Computed properties of Zr4C2O (C2/m)

The starting structure is a calculated one from the Alexandria database (agm005913407).

How was it computed?
The geometry is from r2SCAN (our DFT code, 500 eV cutoff) under symmetry constraints. Single-point runs followed with the hybrid HSE06 (our DFT code). Values from PBEsol (our DFT code) follow a separate relaxation.

Computing times, on virtual CPUs of a shared AMD EPYC server
Method | k-points | One run
r2SCAN (our DFT code) | 12×8×7 | 2.1 min on 1 CPU
r2SCAN (VASP) | 12×8×7 | not given
PBEsol (our DFT code) | 12×8×7 | 88 s on 1 CPU
mBEEF (VASP) | 12×8×7 | not given
r2SCAN+rVV10 (our DFT code) | 12×8×7 | 65 s on 1 CPU
HSE06 (our DFT code) | 11×8×7 | 61 s on 8 CPUs
HISS (our DFT code) | 11×8×7 | 56 s on 8 CPUs
One run is the wall time to compute the 7-atom cell from scratch, at fixed geometry with those k-points, plus any analysis of its bands, orbitals and charges, which differs between methods.

The formation energy's elemental references include diamond-cubic C. HSE06 tends to make a metal's bands too wide and its moments too large, so a GGA is often nearer to measurement. The density of states is a broadened average over interpolated bands, and can be 20% or more from the value at the Fermi level itself.

Where are the atoms?
The crystal is monoclinic (C2/m). Its primitive cell in JSON:
{"lattice_angstrom": [[0.0, 3.2787, 0.0], [2.5973, 0.0, -5.0548], [-6.1321, -1.6393, -0.0124]], "species": ["C", "C", "O", "Zr", "Zr", "Zr", "Zr"], "fractional": [[0.7426, 0.7416, 0.4852], [0.2574, 0.2584, 0.5148], [0.0, 0.0, 0.0], [0.8687, 0.1927, 0.7374], [0.1313, 0.8073, 0.2626], [0.6323, 0.2946, 0.2646], [0.3677, 0.7054, 0.7354]]}

What is known of its stability?
At 0 K, PBEsol finds no imaginary vibration at the zone centre.

What does the calculation predict?
Formation energy (eV/atom): r2SCAN gives −1.469, PBEsol gives −1.386
Volume per atom (Å³): r2SCAN gives 14.53, PBEsol gives 14.14
Bulk modulus (GPa): PBEsol gives 179
Density of states at E_F (states/eV per atom): r2SCAN gives 0.34, HSE06 gives 0.27, PBEsol gives 0.35
Shear modulus (GPa): PBEsol gives 109

It has no band gap in r2SCAN, and the states at the Fermi level are mainly Zr d. It has none in HSE06 or HISS either. The machine-learned potential SevenNet-l3i5 disagrees on the shear modulus, giving 78 GPa.